Relaxed structures: ZnS

In ZnS, every S atom was replaced by O, Se or Te. Each began in the structure of ZnS, and the atoms and the lattice relaxed within its symmetry.

ZnTe (P63mc), relaxed in r2SCAN+D3(BJ)-ATM:
{"group": "P6_3mc", "cell": {"a": 4.302, "c": 35.161}, "sites": [["Te", "2a", 0, 0, 0.0748], ["Te", "2a", 0, 0, 0.2751], ["Te", "2b", "1/3", "2/3", 0.1751], ["Te", "2b", "1/3", "2/3", 0.4749], ["Te", "2b", "1/3", "2/3", 0.875], ["Zn", "2a", 0, 0, 0.2002], ["Zn", "2a", 0, 0, 0.4999], ["Zn", "2b", "1/3", "2/3", 0.0999], ["Zn", "2b", "1/3", "2/3", 0.4], ["Zn", "2b", "1/3", "2/3", 0.8001]]}
